Relaxed structures: TaCuAl

One point defect at a time was put into TaCuAl: Al vacancy (next to 2 Al, 4 Cu and 6 Ta); Cu-on-Al antisite (next to 4 Al, 2 Cu and 6 Ta); Ta vacancy (next to 5 Al, 7 Cu and 4 Ta). The perfect cell has 36 atoms. Its lattice was held, and the atoms relaxed.

TaCuAl (Amm2), relaxed in r2SCAN:
{"group": "Amm2", "cell": {"a": 8.029, "b": 5.032, "c": 8.523}, "sites": [["Al", "4c", 0.2629, 0, 0.0055], ["Al", "4d", 0, 0.2419, 0.407], ["Cu", "2a", 0, 0, 0.1619], ["Cu", "2b", 0.5, 0, 0.8299], ["Cu", "4e", 0.5, 0.2395, 0.5896], ["Ta", "4c", 0.1887, 0, 0.6647], ["Ta", "4c", 0.3168, 0, 0.3374]]}

TaCuAl (Amm2), relaxed in PBEsol:
{"group": "Amm2", "cell": {"a": 7.994, "b": 5.018, "c": 8.493}, "sites": [["Al", "4c", 0.2631, 0, 0.9941], ["Al", "4d", 0, 0.2419, 0.5934], ["Cu", "2a", 0, 0, 0.8383], ["Cu", "2b", 0.5, 0, 0.1702], ["Cu", "4e", 0.5, 0.2391, 0.4103], ["Ta", "4c", 0.1894, 0, 0.3355], ["Ta", "4c", 0.3175, 0, 0.6624]]}

A neutral Al vacancy (next to 2 Al, 4 Cu and 6 Ta) in TaCuAl (Amm2), 36-atom cell, relaxed in r2SCAN:
35
Lattice="8.0294 0 0 0 0 8.5234 0 -7.5487 -4.2617" pbc="T T T"
Cu 3.913 -6.283 -3.532
Cu 4.008 -5.057 -1.471
Ta 2.564 -2.563 -1.401
Ta 5.501 -2.494 -1.382
Al 8.019 -6.329 -0.797
Al 8.018 -3.718 -0.789
Al 2.109 -5.038 0.042
Al 5.909 -5.034 0.046
Al 5.934 0 0.03
Cu 4.018 -3.7 0.746
Cu 3.913 -1.265 0.729
Cu 4.012 -6.351 0.789
Cu 8.023 -5.049 1.389
Ta 1.528 -2.556 1.419
Ta 6.511 -2.514 1.407
Cu 0.022 0 1.388
Cu 4.008 -2.492 2.79
Ta 2.522 0 2.835
Ta 5.501 -5.055 2.88
Ta 2.564 -4.985 2.86
Ta 5.462 0 2.86
Al 0.139 -6.28 3.519
Al 8.018 -3.831 3.472
Al 8.019 -1.22 3.464
Al 2.109 -2.511 4.303
Al 5.909 -2.515 4.308
Cu 4.018 -3.849 5.008
Cu 4.012 -1.198 5.051
Ta 1.544 0 5.622
Ta 1.528 -4.992 5.681
Ta 6.511 -5.035 5.669
Cu 8.023 -2.5 5.65
Ta 6.533 0 5.682
Cu 3.899 0 7.135
Al 0.139 -1.268 7.781

A neutral Al vacancy (next to 2 Al, 4 Cu and 6 Ta) in TaCuAl (Amm2), 36-atom cell, relaxed in PBEsol:
35
Lattice="7.9936 0 0 0 0 8.4928 0 -7.5265 -4.2464" pbc="T T T"
Cu 3.886 -6.267 -3.521
Cu 3.992 -5.046 -1.468
Ta 2.56 -2.555 -1.396
Ta 5.469 -2.487 -1.374
Al 7.982 -6.309 -0.797
Al 7.981 -3.704 -0.788
Al 2.102 -5.023 0.044
Al 5.881 -5.019 0.05
Al 5.903 0 0.03
Cu 4.001 -3.683 0.743
Cu 3.886 -1.259 0.726
Cu 3.996 -6.334 0.79
Cu 7.987 -5.037 1.384
Ta 1.529 -2.548 1.413
Ta 6.476 -2.507 1.4
Cu 0.025 0 1.382
Cu 3.992 -2.481 2.778
Ta 2.515 0 2.821
Ta 2.56 -4.971 2.85
Ta 5.469 -5.04 2.872
Ta 5.43 0 2.852
Al 7.982 -1.217 3.449
Al 0.155 -6.265 3.508
Al 7.981 -3.822 3.459
Al 2.102 -2.504 4.29
Al 5.881 -2.508 4.296
Cu 4.001 -3.843 4.989
Cu 3.996 -1.192 5.036
Ta 6.476 -5.019 5.646
Cu 7.987 -2.489 5.631
Ta 1.545 0 5.596
Ta 1.529 -4.979 5.659
Ta 6.498 0 5.662
Cu 3.863 0 7.113
Al 0.155 -1.262 7.754

A neutral Cu-on-Al antisite (next to 4 Al, 2 Cu and 6 Ta) in TaCuAl (Amm2), 36-atom cell, relaxed in r2SCAN:
36
Lattice="8.0294 0 0 0 0 8.5234 0 -7.5487 -4.2617" pbc="T T T"
Cu 4.015 -6.238 -3.504
Cu 0 -7.512 -2.875
Cu 4.015 -5.038 -1.447
Ta 2.54 -2.527 -1.385
Ta 5.49 -2.527 -1.385
Cu 0 -6.278 -0.762
Al 0 -3.783 -0.806
Al 2.065 -5.085 0.026
Al 5.964 -5.085 0.026
Al 2.108 -0.003 0.049
Al 5.921 -0.003 0.049
Cu 4.015 -3.751 0.749
Cu 4.015 -6.345 0.756
Cu 4.015 -1.325 0.753
Cu 0 -5.035 1.408
Ta 1.518 -2.519 1.407
Ta 6.511 -2.519 1.407
Cu 4.015 -2.525 2.805
Ta 2.545 -5.031 2.867
Ta 5.484 -5.031 2.867
Ta 2.55 -0.008 2.863
Ta 5.479 -0.008 2.863
Al 0 -6.242 3.477
Al 0 -3.788 3.466
Al 0 -1.099 3.485
Al 2.1 -2.498 4.303
Al 5.93 -2.498 4.303
Cu 4.015 -3.824 5.019
Cu 4.015 -1.208 5.022
Cu 0 -2.506 5.647
Ta 1.522 -5.031 5.658
Ta 6.508 -5.031 5.658
Ta 1.522 -0.003 5.688
Ta 6.508 -0.003 5.688
Cu 4.015 -0.006 7.075
Al 0 -1.321 7.752

A neutral Cu-on-Al antisite (next to 4 Al, 2 Cu and 6 Ta) in TaCuAl (Amm2), 36-atom cell, relaxed in PBEsol:
36
Lattice="7.9936 0 0 0 0 8.4928 0 -7.5265 -4.2464" pbc="T T T"
Cu 3.997 -6.217 -3.49
Cu 0 -7.487 -2.864
Cu 3.997 -5.022 -1.442
Ta 2.533 -2.521 -1.378
Ta 5.46 -2.521 -1.378
Cu 0 -6.259 -0.762
Al 0 -3.773 -0.807
Al 2.058 -5.071 0.028
Al 5.936 -5.071 0.028
Al 2.101 -0.003 0.052
Al 5.892 -0.003 0.052
Cu 3.997 -3.738 0.747
Cu 3.997 -6.328 0.754
Cu 3.997 -1.324 0.751
Cu 0 -5.021 1.402
Ta 1.517 -2.511 1.4
Ta 6.476 -2.511 1.4
Cu 3.997 -2.519 2.794
Ta 2.539 -5.016 2.857
Ta 5.455 -5.016 2.857
Ta 2.542 -0.007 2.854
Ta 5.452 -0.007 2.854
Al 0 -3.776 3.45
Al 0 -6.223 3.462
Al 0 -1.093 3.471
Al 2.093 -2.491 4.291
Al 5.901 -2.491 4.291
Cu 3.997 -3.815 5.002
Cu 3.997 -1.202 5.005
Ta 1.521 -5.017 5.637
Ta 6.473 -5.017 5.637
Cu 0 -2.498 5.625
Ta 1.52 -0.002 5.665
Ta 6.473 -0.002 5.665
Cu 3.997 -0.006 7.049
Al 0 -1.317 7.723

A neutral Ta vacancy (next to 5 Al, 7 Cu and 4 Ta) in TaCuAl (Amm2), 36-atom cell, relaxed in r2SCAN:
35
Lattice="8.0294 0 0 0 0 8.5234 0 -7.5487 -4.2617" pbc="T T T"
Cu 4.026 -6.234 -3.517
Ta 1.533 -5.055 -2.847
Ta 6.522 -5.055 -2.849
Cu 4.013 -5.014 -1.446
Ta 2.525 -2.504 -1.378
Ta 5.486 -2.513 -1.388
Al 7.998 -6.325 -0.789
Al 0.001 -3.728 -0.783
Al 5.918 -5.017 0.048
Al 5.922 0 0.026
Al 2.112 -4.993 0.066
Al 2.113 0 0.053
Cu 4.026 -1.314 0.744
Cu 4.016 -6.332 0.766
Cu 4.029 -3.713 0.766
Cu 0 -5.016 1.38
Ta 1.533 -2.494 1.415
Ta 6.522 -2.494 1.412
Cu 7.999 0 1.382
Cu 4.013 -2.534 2.815
Ta 2.525 -5.045 2.884
Ta 5.486 -5.036 2.874
Ta 5.411 0 2.875
Al 0.011 -6.26 3.458
Al 0.001 -3.821 3.478
Al 7.998 -1.224 3.473
Al 2.112 -2.556 4.328
Al 5.918 -2.532 4.31
Cu 4.029 -3.835 5.028
Cu 4.016 -1.217 5.028
Cu 0 -2.533 5.642
Ta 1.556 0 5.63
Ta 6.532 0 5.636
Cu 4.025 0 7.068
Al 0.011 -1.289 7.72

A neutral Ta vacancy (next to 5 Al, 7 Cu and 4 Ta) in TaCuAl (Amm2), 36-atom cell, relaxed in PBEsol:
35
Lattice="7.9936 0 0 0 0 8.4928 0 -7.5265 -4.2464" pbc="T T T"
Cu 4.01 -6.211 -3.504
Ta 6.488 -5.038 -2.842
Cu 3.996 -4.998 -1.442
Ta 2.518 -2.496 -1.371
Ta 5.456 -2.506 -1.382
Al 7.965 -6.308 -0.792
Al 0.002 -3.717 -0.784
Al 5.891 -5.005 0.049
Al 5.893 0 0.028
Al 2.104 -4.986 0.064
Al 2.104 0 0.076
Cu 4.01 -1.315 0.742
Cu 3.999 -6.316 0.767
Cu 4.01 -3.704 0.763
Cu 0.001 -5.004 1.373
Ta 1.531 -2.495 1.406
Ta 6.488 -2.489 1.404
Cu 7.955 0 1.374
Cu 3.996 -2.528 2.804
Ta 2.518 -5.031 2.875
Ta 5.456 -5.02 2.865
Ta 5.383 0 2.867
Al 0.013 -6.242 3.444
Al 0.002 -3.81 3.462
Al 7.965 -1.219 3.454
Al 2.104 -2.541 4.311
Al 5.891 -2.522 4.296
Cu 4.01 -3.823 5.01
Cu 3.999 -1.211 5.013
Cu 0.001 -2.522 5.62
Ta 1.555 0 5.617
Ta 6.497 0 5.615
Ta 1.531 -5.031 5.652
Cu 4.001 0 7.046
Al 0.013 -1.285 7.69
